Computed properties of TiW2S2Se4 (P3m1)

This crystal was modelled from HfTa2S2Se4 (P3m1) by replacing Hf by Ti, then replacing Ta by W.

The geometry is from r2SCAN+D3(BJ) (VASP, 450 eV cutoff) under symmetry constraints. Single-point runs followed with the hybrid HSE06+D3(BJ) (VASP). Values from rev-vdW-DF2 (VASP) follow a separate relaxation.

Computing times, on virtual CPUs of a shared Intel Xeon server
Method | k-points | One run
r2SCAN+D3(BJ) (VASP) | 11×11×2 | not given
rev-vdW-DF2 (VASP) | 11×11×2 | not given
rMS-RPBEl (VASP) | 11×11×2 | not given
MS2 (VASP) | 11×11×2 | not given
HSE06+D3(BJ) (VASP) | 10×10×2 | not given
PBEsol+DMFT (w2dynamics) | 12×12×2 | 7.1 min on 8 CPUs
One run is the wall time to compute the 9-atom cell from scratch, at fixed geometry with those k-points, plus any analysis of its bands, orbitals and charges, which differs between methods. HSE06+D3(BJ) (VASP) takes its exact exchange from every second k-point along each axis. DMFT's k-points and times are for primitive cells, which can have fewer atoms, and one run covers its bands and all the iterations of its loop.

A machine-learned potential finds that this structure, once disturbed, distorts and gains at least 12 meV per atom. The formation energy's elemental references include the S8 molecule. Optical values are for the mean permittivity over polarisations, from direct transitions, broadened by 0.1 eV or more, and lack excitons, local fields and phonons. They have a k-mesh of their own (16×16×4), which can leave them a few per cent off. In tests on known crystals, the index and extinction at 193 nm were typically 0.1 off, and at times 0.6. HSE06+D3(BJ) tends to make a metal's bands too wide and its moments too large, so a GGA is often nearer to measurement. The density of states is a broadened average over interpolated bands, and can be 20% or more from the value at the Fermi level itself.

{"space_group": "P3m1 (No. 156)", "abc_angstrom": [3.309, 3.309, 19.518], "angles": [90, 90, 120], "sites": [["S", "1b", 0.3333, 0.6667, 0.0776], ["S", "1b", 0.3333, 0.6667, 0.9239], ["Se", "1a", 0, 0, 0.5954], ["Se", "1a", 0, 0, 0.7655], ["Se", "1b", 0.3333, 0.6667, 0.2628], ["Se", "1b", 0.3333, 0.6667, 0.433], ["Ti", "1a", 0, 0, 0.0009], ["W", "1a", 0, 0, 0.3479], ["W", "1b", 0.3333, 0.6667, 0.6803]]}

Property | r2SCAN+D3(BJ) | HSE06+D3(BJ) | rev-vdW-DF2
Formation energy (eV/atom) | −0.873 | n/a | −0.804
Volume per atom (Å³) | 20.57 | n/a | 20.54
Reflectance at 589 nm (%) | 34.0 | n/a | 39.6
Refractive index at 589 nm | 3.68 | n/a | 4.23
Extinction coefficient at 193 nm | 2.22 | n/a | 2.03
Density of states at E_F (states/eV per atom) | 0.27 | 0.15 | 0.29

It has no band gap in r2SCAN+D3(BJ). It has none in HSE06+D3(BJ) either. Dynamical mean-field theory (PBEsol+DMFT in w2dynamics; U = 3.7 eV and J = 0.57 eV on Ti d; a static U of 3 eV on S p and 3 eV on Se p) describes the paramagnet at 600 K. Such results depend on U and J, and some true Mott insulators stay metals. The paramagnet is a Fermi liquid. It has a mass enhancement of 1.1 and no large unscreened d moment.